Relaxed structures: CdZn2S2Te

Films of CdZn2S2Te with (11-20) faces were cut to different thicknesses. Each has the bulk's composition, and bare surfaces. Indices refer to the conventional cell of the ordered crystal (P3m1). The in-plane lattice was held at the bulk's, and all atoms relaxed.

CdZn2S2Te (P3m1), relaxed in HSE06:
{"group": "P3m1", "cell": {"a": 4.12, "c": 10.102}, "sites": [["Cd", "1b", "1/3", "2/3", 0.3327], ["S", "1b", "1/3", "2/3", 0.0802], ["S", "1c", "2/3", "1/3", 0.4198], ["Te", "1a", 0, 0, 0.7522], ["Zn", "1a", 0, 0, 0.0145], ["Zn", "1c", "2/3", "1/3", 0.6506]]}

The (11-20) surface of CdZn2S2Te (P3m1), 4.1 Å film, relaxed in HSE06:
12
Lattice="10.103 0 0 0 7.1351 0 0 0 15.0351" pbc="T T F"
Te 2.443 3.684 6.101
S 5.663 6.168 6.319
S 9.192 1.385 6.615
Zn 3.559 5.8 7.126
Cd 6.822 1.008 7.24
Zn 0.105 3.36 7.179
Cd 6.822 4.576 7.795
Zn 3.559 2.233 7.91
Zn 0.105 6.928 7.856
S 9.192 4.952 8.42
S 5.663 2.6 8.716
Te 2.443 0.117 8.934

The (11-20) surface of CdZn2S2Te (P3m1), 4.1 Å film, relaxed in PBEsol:
12
Lattice="9.9841 0 0 0 7.0496 0 0 0 15.0351" pbc="T T F"
Te 2.414 3.638 6.105
S 5.591 6.096 6.299
S 9.087 1.37 6.601
Zn 3.521 5.726 7.138
Zn 0.104 3.323 7.192
Cd 6.739 0.995 7.258
Cd 6.739 4.52 7.777
Zn 0.104 6.847 7.843
Zn 3.521 2.202 7.897
S 9.087 4.895 8.434
S 5.591 2.571 8.736
Te 2.414 0.114 8.93

The (11-20) surface of CdZn2S2Te (P3m1), 4.1 Å film, relaxed in r2SCAN:
12
Lattice="10.0624 0 0 0 7.1061 0 0 0 15.0351" pbc="T T F"
Te 2.437 3.661 6.107
S 5.626 6.148 6.3
S 9.159 1.39 6.628
Zn 3.547 5.768 7.127
Zn 0.112 3.352 7.187
Cd 6.79 0.998 7.261
Cd 6.79 4.551 7.774
Zn 0.112 6.906 7.848
Zn 3.547 2.215 7.908
S 9.159 4.943 8.407
S 5.626 2.595 8.735
Te 2.437 0.108 8.928

The (11-20) surface of CdZn2S2Te (P3m1), 4.1 Å film, relaxed in r2SCAN+D3(BJ):
12
Lattice="10.0057 0 0 0 7.0675 0 0 0 15.0351" pbc="T T F"
Te 2.427 3.636 6.092
S 5.594 6.122 6.282
S 9.111 1.371 6.609
Zn 3.523 5.74 7.123
Zn 0.112 3.329 7.183
Cd 6.748 1.004 7.263
Cd 6.748 4.538 7.772
Zn 3.523 2.206 7.912
Zn 0.112 6.863 7.852
S 9.111 4.905 8.426
S 5.594 2.588 8.753
Te 2.427 0.102 8.943

The (11-20) surface of CdZn2S2Te (P3m1), 6.1 Å film, relaxed in HSE06:
18
Lattice="10.103 0 0 0 7.1351 0 0 0 17.0702" pbc="T T F"
Te 2.491 3.523 6.161
S 5.857 5.951 6.338
S 9.249 1.318 6.58
Cd 6.81 1.028 6.833
Zn 3.644 5.737 6.772
Zn 0.04 3.391 6.992
Te 2.466 0.1 8.535
Zn 9.903 0.16 8.535
S 5.698 2.523 8.535
Zn 3.327 2.603 8.535
Cd 6.644 4.894 8.535
S 9.234 4.907 8.535
Zn 0.04 3.391 10.078
Cd 6.81 1.028 10.237
Zn 3.644 5.737 10.298
S 9.249 1.318 10.49
S 5.857 5.951 10.732
Te 2.491 3.523 10.909

The (11-20) surface of CdZn2S2Te (P3m1), 6.1 Å film, relaxed in PBEsol:
18
Lattice="9.9841 0 0 0 7.0496 0 0 0 17.0702" pbc="T T F"
Te 2.458 3.475 6.178
S 5.791 5.864 6.331
S 9.157 1.299 6.587
Zn 3.608 5.658 6.82
Cd 6.739 0.997 6.888
Zn 0.043 3.35 7.046
Te 2.432 0.113 8.535
Zn 9.78 0.166 8.535
S 5.612 2.506 8.535
Zn 3.27 2.596 8.535
Cd 6.55 4.856 8.535
S 9.116 4.874 8.535
Zn 0.043 3.35 10.024
Cd 6.739 0.997 10.182
Zn 3.608 5.658 10.25
S 9.157 1.299 10.483
S 5.791 5.864 10.739
Te 2.458 3.475 10.893

The (11-20) surface of CdZn2S2Te (P3m1), 6.1 Å film, relaxed in r2SCAN:
18
Lattice="10.0624 0 0 0 7.1061 0 0 0 17.0702" pbc="T T F"
Te 2.477 3.51 6.167
S 5.827 5.919 6.326
S 9.223 1.315 6.59
Zn 3.635 5.704 6.797
Cd 6.783 1.017 6.855
Zn 0.047 3.373 7.022
Te 2.458 0.101 8.535
Zn 9.866 0.162 8.535
S 5.656 2.523 8.535
Zn 3.3 2.601 8.535
Cd 6.612 4.887 8.535
S 9.201 4.898 8.535
Zn 0.047 3.373 10.048
Cd 6.783 1.017 10.215
Zn 3.635 5.704 10.273
S 9.223 1.315 10.48
S 5.827 5.919 10.744
Te 2.477 3.51 10.903

The (11-20) surface of CdZn2S2Te (P3m1), 6.1 Å film, relaxed in r2SCAN+D3(BJ):
18
Lattice="10.0057 0 0 0 7.0675 0 0 0 17.0702" pbc="T T F"
Te 2.467 3.483 6.159
S 5.803 5.881 6.317
S 9.174 1.3 6.586
Zn 3.615 5.673 6.793
Cd 6.739 1.021 6.854
Zn 0.045 3.356 7.021
Te 2.447 0.097 8.535
Zn 9.807 0.159 8.535
S 5.62 2.516 8.535
Zn 3.271 2.594 8.535
Cd 6.572 4.874 8.535
S 9.15 4.872 8.535
Zn 0.045 3.356 10.049
Cd 6.739 1.021 10.217
Zn 3.615 5.673 10.278
S 9.174 1.3 10.485
S 5.803 5.881 10.754
Te 2.467 3.483 10.911

The (11-20) surface of CdZn2S2Te (P3m1), 8.1 Å film, relaxed in HSE06:
24
Lattice="10.103 0 0 0 7.1351 0 0 0 19.1052" pbc="T T F"
Te 2.465 3.532 6.058
S 5.832 5.964 6.265
S 9.274 1.304 6.639
Zn 3.638 5.697 6.801
Cd 6.849 0.966 6.943
Zn 0.095 3.357 7.125
Zn 3.424 2.519 8.297
Cd 6.665 4.842 8.359
Zn 9.939 0.078 8.49
Te 2.492 0.067 8.563
S 5.762 2.481 8.592
S 9.234 4.868 8.6
S 9.234 1.3 10.505
Te 2.492 3.634 10.542
S 5.762 6.048 10.513
Zn 9.939 3.646 10.615
Cd 6.665 1.274 10.747
Zn 3.424 6.087 10.808
Zn 0.095 6.925 11.98
Cd 6.849 4.534 12.162
Zn 3.638 2.13 12.304
S 9.274 4.872 12.466
S 5.832 2.397 12.84
Te 2.465 7.099 13.047

The (11-20) surface of CdZn2S2Te (P3m1), 8.1 Å film, relaxed in PBEsol:
24
Lattice="9.9841 0 0 0 7.0496 0 0 0 19.1052" pbc="T T F"
Te 2.43 3.486 6.081
S 5.762 5.884 6.269
S 9.184 1.282 6.664
Zn 3.603 5.614 6.86
Cd 6.782 0.93 7.016
Zn 0.101 3.313 7.184
Zn 3.374 2.503 8.304
Cd 6.578 4.797 8.366
Zn 9.818 0.083 8.517
Te 2.462 0.073 8.583
S 5.681 2.459 8.611
S 9.122 4.823 8.618
S 9.122 1.298 10.488
Te 2.462 3.598 10.522
S 5.681 5.984 10.494
Zn 9.818 3.607 10.588
Cd 6.578 1.273 10.739
Zn 3.374 6.028 10.802
Zn 0.101 6.838 11.921
Cd 6.782 4.455 12.089
Zn 3.603 2.09 12.245
S 9.184 4.807 12.442
S 5.762 2.359 12.836
Te 2.43 7.011 13.024

The (11-20) surface of CdZn2S2Te (P3m1), 8.1 Å film, relaxed in r2SCAN:
24
Lattice="10.0624 0 0 0 7.1061 0 0 0 19.1052" pbc="T T F"
Te 2.454 3.516 6.071
S 5.799 5.934 6.251
S 9.245 1.302 6.66
Zn 3.63 5.662 6.825
Cd 6.821 0.948 6.977
Zn 0.104 3.339 7.154
Zn 3.401 2.516 8.308
Cd 6.637 4.832 8.354
Zn 9.901 0.081 8.504
Te 2.484 0.068 8.561
S 5.725 2.478 8.605
S 9.204 4.855 8.603
S 9.204 1.302 10.502
Te 2.484 3.621 10.544
S 5.725 6.031 10.501
Zn 9.901 3.634 10.601
Cd 6.637 1.279 10.751
Zn 3.401 6.069 10.797
Zn 0.104 6.892 11.952
Cd 6.821 4.501 12.128
Zn 3.63 2.109 12.28
S 9.245 4.855 12.445
S 5.799 2.381 12.854
Te 2.454 7.069 13.034

The (11-20) surface of CdZn2S2Te (P3m1), 8.1 Å film, relaxed in r2SCAN+D3(BJ):
24
Lattice="10.0057 0 0 0 7.0675 0 0 0 19.1052" pbc="T T F"
Te 2.443 3.491 6.066
S 5.772 5.899 6.242
S 9.197 1.287 6.656
Zn 3.609 5.631 6.829
Cd 6.778 0.948 6.984
Zn 0.104 3.32 7.159
Zn 3.378 2.507 8.306
Cd 6.599 4.813 8.352
Zn 9.842 0.079 8.506
Te 2.47 0.066 8.567
S 5.693 2.468 8.614
S 9.152 4.827 8.611
S 9.152 1.294 10.495
Te 2.47 3.6 10.538
S 5.693 6.002 10.491
Zn 9.842 3.613 10.6
Cd 6.599 1.279 10.753
Zn 3.378 6.041 10.799
Zn 0.104 6.854 11.946
Cd 6.778 4.482 12.121
Zn 3.609 2.098 12.276
S 9.197 4.821 12.449
S 5.772 2.365 12.863
Te 2.443 7.024 13.039

The (11-20) surface of CdZn2S2Te (P3m1), 10.2 Å film, relaxed in HSE06:
30
Lattice="10.103 0 0 0 7.1351 0 0 0 21.1403" pbc="T T F"
Te 2.453 3.501 6.042
S 5.88 5.91 6.263
S 9.296 1.289 6.699
Zn 3.667 5.66 6.714
Cd 6.867 0.936 6.887
Zn 0.102 3.356 7.142
Zn 3.394 2.499 8.307
Te 2.502 0.039 8.447
Cd 6.683 4.839 8.412
S 5.742 2.482 8.491
Zn 9.944 0.088 8.591
S 9.247 4.865 8.631
Cd 6.636 1.302 10.57
S 9.227 1.28 10.57
Te 2.491 3.593 10.57
Zn 9.927 3.634 10.57
Zn 3.524 6.019 10.57
S 5.864 6.004 10.57
Zn 9.944 0.088 12.549
S 9.247 4.865 12.509
S 5.742 2.482 12.649
Te 2.502 0.039 12.693
Cd 6.683 4.839 12.729
Zn 3.394 2.499 12.833
Zn 0.102 3.356 13.998
Cd 6.867 0.936 14.253
S 9.296 1.289 14.441
Zn 3.667 5.66 14.426
S 5.88 5.91 14.877
Te 2.453 3.501 15.098

The (11-20) surface of CdZn2S2Te (P3m1), 10.2 Å film, relaxed in PBEsol:
30
Lattice="9.9841 0 0 0 7.0496 0 0 0 21.1403" pbc="T T F"
Te 2.418 3.451 6.081
S 5.813 5.826 6.279
S 9.205 1.268 6.737
Zn 3.634 5.574 6.783
Cd 6.796 0.9 6.974
Zn 0.11 3.313 7.218
Zn 3.339 2.481 8.331
Cd 6.601 4.793 8.429
Te 2.471 0.042 8.475
S 5.657 2.463 8.516
Zn 9.826 0.089 8.624
S 9.137 4.821 8.664
Cd 6.556 1.298 10.57
S 9.121 1.272 10.57
Te 2.456 3.555 10.57
Zn 9.804 3.59 10.57
S 5.795 5.935 10.57
Zn 3.485 5.952 10.57
Zn 9.826 0.089 12.516
S 9.137 4.821 12.477
S 5.657 2.463 12.624
Te 2.471 0.042 12.665
Cd 6.601 4.793 12.711
Zn 3.339 2.481 12.81
Zn 0.11 3.313 13.922
Cd 6.796 0.9 14.166
S 9.205 1.268 14.403
Zn 3.634 5.574 14.358
S 5.813 5.826 14.861
Te 2.418 3.451 15.059

The (11-20) surface of CdZn2S2Te (P3m1), 10.2 Å film, relaxed in r2SCAN:
30
Lattice="10.0624 0 0 0 7.1061 0 0 0 21.1403" pbc="T T F"
Te 2.438 3.486 6.058
S 5.848 5.875 6.255
S 9.267 1.286 6.726
Zn 3.658 5.622 6.746
Cd 6.838 0.916 6.922
Zn 0.109 3.339 7.179
Zn 3.369 2.494 8.316
Cd 6.657 4.828 8.414
Te 2.496 0.038 8.455
S 5.701 2.479 8.497
Zn 9.91 0.088 8.606
S 9.217 4.852 8.645
Cd 6.612 1.309 10.57
S 9.201 1.279 10.57
Te 2.481 3.583 10.57
Zn 9.89 3.621 10.57
Zn 3.51 5.998 10.57
S 5.836 5.984 10.57
Zn 9.91 0.088 12.534
S 9.217 4.852 12.496
S 5.701 2.479 12.644
Te 2.496 0.038 12.685
Cd 6.657 4.828 12.727
Zn 3.369 2.494 12.824
Zn 0.109 3.339 13.961
Cd 6.838 0.916 14.219
S 9.267 1.286 14.415
Zn 3.658 5.622 14.395
S 5.848 5.875 14.886
Te 2.438 3.486 15.082

The (11-20) surface of CdZn2S2Te (P3m1), 10.2 Å film, relaxed in r2SCAN+D3(BJ):
30
Lattice="10.0057 0 0 0 7.0675 0 0 0 21.1403" pbc="T T F"
Te 2.425 3.46 6.057
S 5.822 5.838 6.251
S 9.219 1.271 6.73
Zn 3.638 5.591 6.751
Cd 6.795 0.915 6.931
Zn 0.109 3.321 7.189
Zn 3.342 2.485 8.321
Cd 6.618 4.81 8.417
Te 2.484 0.035 8.464
S 5.666 2.471 8.505
Zn 9.853 0.085 8.616
S 9.166 4.826 8.654
Cd 6.574 1.309 10.57
S 9.149 1.272 10.57
Te 2.464 3.562 10.57
Zn 9.83 3.598 10.57
Zn 3.494 5.965 10.57
S 5.81 5.953 10.57
Zn 9.853 0.085 12.525
S 9.166 4.826 12.487
S 5.666 2.471 12.635
Te 2.484 0.035 12.676
Cd 6.618 4.81 12.723
Zn 3.342 2.485 12.819
Zn 0.109 3.321 13.952
Cd 6.795 0.915 14.209
S 9.219 1.271 14.41
Zn 3.638 5.591 14.389
S 5.822 5.838 14.889
Te 2.425 3.46 15.083
